Relaxed structures: CuBS2

In CuBS2, one B atom in 8 was replaced by In or Sn. All runs used one cell of 32 atoms, in which the atoms and the lattice relaxed.

In substituting for B in CuBS2 (I-42d), 1 in 8, relaxed in r2SCAN (VASP):
{"group": "I-4", "cell": {"a": 7.131, "c": 18.712}, "sites": [["B", "2a", 0, 0, 0], ["B", "2b", 0, 0, 0.5], ["B", "2c", 0, 0.5, 0.25], ["B", "8g", 0.2317, 0.2583, 0.381], ["Cu", "4e", 0, 0, 0.2456], ["Cu", "4f", 0, 0.5, 0.5097], ["Cu", "8g", 0.2425, 0.2479, 0.1209], ["In", "2d", 0, 0.5, 0.75], ["S", "8g", 0.0185, 0.2345, 0.4447], ["S", "8g", 0.0259, 0.7203, 0.1866], ["S", "8g", 0.0321, 0.7654, 0.6725], ["S", "8g", 0.0342, 0.2168, 0.9366]]}

In substituting for B in CuBS2 (I-42d), 1 in 8, relaxed in PBEsol (VASP):
{"group": "I-4", "cell": {"a": 7.067, "c": 18.65}, "sites": [["B", "2a", 0, 0, 0], ["B", "2b", 0, 0, 0.5], ["B", "2c", 0, 0.5, 0.25], ["B", "8g", 0.2315, 0.2594, 0.381], ["Cu", "4e", 0, 0, 0.2452], ["Cu", "4f", 0, 0.5, 0.5103], ["Cu", "8g", 0.2431, 0.2475, 0.1208], ["In", "2d", 0, 0.5, 0.75], ["S", "8g", 0.0174, 0.2356, 0.4448], ["S", "8g", 0.0248, 0.7209, 0.1866], ["S", "8g", 0.0316, 0.7673, 0.6724], ["S", "8g", 0.0338, 0.2171, 0.9364]]}

Sn substituting for B in CuBS2 (I-42d), 1 in 8, spin-polarized, relaxed in r2SCAN (VASP):
{"group": "I-4", "cell": {"a": 7.134, "c": 18.881}, "sites": [["B", "2a", 0, 0, 0], ["B", "2b", 0, 0, 0.5], ["B", "2c", 0, 0.5, 0.25], ["B", "8g", 0.2277, 0.2603, 0.3824], ["Cu", "4e", 0, 0, 0.2456], ["Cu", "4f", 0, 0.5, 0.5117], ["Cu", "8g", 0.2434, 0.2468, 0.1207], ["S", "8g", 0.0159, 0.2372, 0.4461], ["S", "8g", 0.0252, 0.7198, 0.1865], ["S", "8g", 0.034, 0.7736, 0.6693], ["S", "8g", 0.0358, 0.2155, 0.9365], ["Sn", "2d", 0, 0.5, 0.75]]}

Sn substituting for B in CuBS2 (I-42d), 1 in 8, spin-polarized, relaxed in PBEsol (VASP) (doubtful):
{"group": "I-4", "cell": {"a": 7.066, "c": 18.809}, "sites": [["B", "2a", 0, 0, 0], ["B", "2b", 0, 0, 0.5], ["B", "2c", 0, 0.5, 0.25], ["B", "8g", 0.2261, 0.261, 0.3821], ["Cu", "4e", 0, 0, 0.2428], ["Cu", "4f", 0, 0.5, 0.5127], ["Cu", "8g", 0.2449, 0.2454, 0.1207], ["S", "8g", 0.0142, 0.2383, 0.4463], ["S", "8g", 0.0242, 0.7194, 0.1861], ["S", "8g", 0.033, 0.7791, 0.6701], ["S", "8g", 0.0362, 0.2158, 0.936], ["Sn", "2d", 0, 0.5, 0.75]]}
